Cd5HgZn2Te8 (P3m1)

Cd5HgZn2Te8 was modelled from Cd5HgZn2Se8 (P3m1; itself made from CdSe by substitution) by replacing Se by Te.

Method
The geometry is from r2SCAN (our DFT code, 500 eV cutoff) under symmetry constraints. Single-point runs followed with the hybrid HSE06 (VASP).

Computing times, on virtual CPUs of a shared AMD EPYC server
Method | k-points | One run
r2SCAN (our DFT code) | 6×6×1 | 76 s on 2 CPUs
MS0 (VASP) | 6×6×1 | not given
GLLB-SC (GPAW) | 6×6×1 | not given
HSE06 (VASP) | 4×4×1 | not given
DD-PBE0 (VASP) | 4×4×1 | not given
One run is the wall time to compute the 16-atom cell from scratch, at fixed geometry with those k-points, plus any analysis of its bands, orbitals and charges, which differs between methods. One run of DD-PBE0 (VASP) leaves out the run for its permittivity.

Spin-orbit coupling is left out of the properties listed below, though the crystal holds Hg and Te. For the thermal conductivity, force constants were fitted to randomly displaced supercells, with k-meshes of their own, for the phonons' Boltzmann equation with three-phonon, four-phonon and isotope scattering. The crystal is perfect, ordered and at its 0 K volume, and conduction and scattering by electrons are left out. With r2SCAN or PBEsol, half of about 90 measured crystals came within a fifth and nine in ten within a factor of 2, not counting the softest and most anharmonic, for which no value is given. Heat that tunnels between modes is added, by Wigner's formula. A random alloy can conduct several times less than an ordered one, and tens of times less if its masses differ widely. A learned potential lacks long-range dipole forces, and is typically 10 to 25% from DFT.

Structure
The crystal is trigonal (P3m1). Its primitive cell in extended XYZ format, in Å:
16
Lattice="4.5475 0 0 -2.2737 3.9382 0 0 0 30.0387" pbc="T T T"
Zn 0 0 3.6
Zn 2.274 1.313 0.146
Te 0 0 6.258
Te 2.274 1.313 2.812
Te 0 0 13.978
Te 2.274 1.313 10.111
Te 0 0 21.678
Te 2.274 1.313 17.825
Te 0 0 29.394
Te 2.274 1.313 25.529
Cd 2.274 1.313 7.279
Cd 2.274 1.313 14.992
Cd 0 0 18.847
Cd 2.274 1.313 22.699
Cd 0 0 26.556
Hg 0 0 11.148

Properties
Band gap (eV): r2SCAN gives 0.76, HSE06 gives 1.15
Formation energy (eV/atom): r2SCAN gives −0.498
Volume per atom (Å³): r2SCAN gives 33.62
Mean lattice thermal conductivity at 300 K (W/(m K)): r2SCAN gives 1.86

In r2SCAN the gap is direct; the valence edge is mainly Te p. Local-orbital PBEsol+D3(BJ) in the program GPAW disagrees on the band gap, giving 0.28 eV. AM05 in the program VASP disagrees on the band gap, giving 0.31 eV.

Stability
At 0 K, r2SCAN finds no imaginary vibration at the zone centre.